MoMnFeGa (F-43m)

MoMnFeGa was modelled from MoMnFeAl (F-43m) by replacing Al by Ga.

We optimised the atoms and lattice with plane-wave PBEsol in VASP, keeping the symmetry. We then ran r2SCAN+SOC (VASP) on the result. For comparison we relaxed it with the hybrid HSE06 (VASP) and the machine-learned potential PET-OMat-S.

Computing times, on virtual CPUs of a shared Intel Xeon server
Method | k-points | One run
PBEsol (VASP) | 10×10×10 | not given
r2SCAN (GPAW) | 10×10×10 | 91 s on 2 CPUs
r2SCAN+SOC (VASP) | 10×10×10 | not given
TM (VASP) | 10×10×10 | not given
HSE12 (VASP) | 8×8×8 | not given
HSE06 (VASP) | 8×8×8 | not given
RPA@PBEsol (VASP) | n/a | not given
PET-OMat-S | n/a | under 1 s on 1 CPU
PBEsol+DMFT (w2dynamics) | 18×18×18 | not given
One run is the wall time to compute the 4-atom cell from scratch, at fixed geometry with those k-points, plus any analysis of its bands, orbitals and charges, which differs between methods. HSE12 (VASP) takes its exact exchange from every second k-point along each axis. HSE06 (VASP) takes its exact exchange from every second k-point along each axis. The RPA's time for a cell covers about twenty starts of its program, on the primitive cell and several k-meshes, which count as one run. DMFT's k-points and times are for primitive cells, which can have fewer atoms, and one run covers its bands and all the iterations of its loop.

The properties listed below are for a state with no moment on Fe or Mn. The formation energy's elemental references include antiferromagnetic fcc Mn. The Fermi velocity is from interpolated bands, which at times puts it 10 to 20% too low. HSE06 tends to make a metal's bands too wide and its moments too large, so a GGA is often nearer to measurement. The density of states is a broadened average over interpolated bands, and can be 20% or more from the value at the Fermi level itself.

The crystal is cubic (F-43m). Its primitive cell in POSCAR format:
MoMnFeGa
1.0
0 2.8972 2.8972
2.8972 0 2.8972
2.8972 2.8972 0
Ga Mn Fe Mo
1 1 1 1
Direct
0.5 0.5 0.5
0.75 0.75 0.75
0.25 0.25 0.25
0 0 0

Property | Method and value
Formation energy (eV/atom) | PBEsol gives −0.137, HSE06 gives 0.587, PET-OMat-S gives −0.074
Volume per atom (Å³) | PBEsol gives 12.16, HSE06 gives 12.19, PET-OMat-S gives 12.58
Bulk modulus (GPa) | PBEsol gives 258, PET-OMat-S gives 231
Density of states at E_F (states/eV per atom) | PBEsol gives 0.32, HSE06 gives 0.04, r2SCAN+SOC gives 0.18
Shear modulus (GPa) | PBEsol gives 116, PET-OMat-S gives 95
Debye temperature from elasticity (K) | PBEsol gives 507, PET-OMat-S gives 461
Highest phonon at Γ (cm⁻¹) | PBEsol gives 294, PET-OMat-S gives 282
Mean Fermi velocity (10⁵ m/s) | PBEsol gives 2.6

It has no band gap in PBEsol, and the states at the Fermi level are mainly Mn d and Fe d. It has none in HSE06 either. Dynamical mean-field theory (PBEsol+DMFT in w2dynamics; U = 6.6 eV and J = 0.82 eV on Fe d; U = 6 eV and J = 0.76 eV on Mn d; U = 3.2 eV and J = 0.53 eV on Mo d) describes the paramagnet at 600 K. Such results depend on U and J. The paramagnet is a Fermi liquid. It has a mass enhancement of 1.3 and no large unscreened d moment.

At 0 K, PBEsol finds no imaginary vibration at the zone centre. The RPA's numerical error is about 5 meV per atom in a crystal with a clear gap and 15 in one without (40 in a magnetic metal), or at times three times that, so it doesn't resolve smaller differences. Its formation energies count from magnetic elements whose own energies can be 0.1 to 0.2 eV per atom off. In RPA@PBEsol (VASP), at the PBEsol geometry and so with some strain energy, this crystal's formation energy from the elements is −0.092 eV/atom.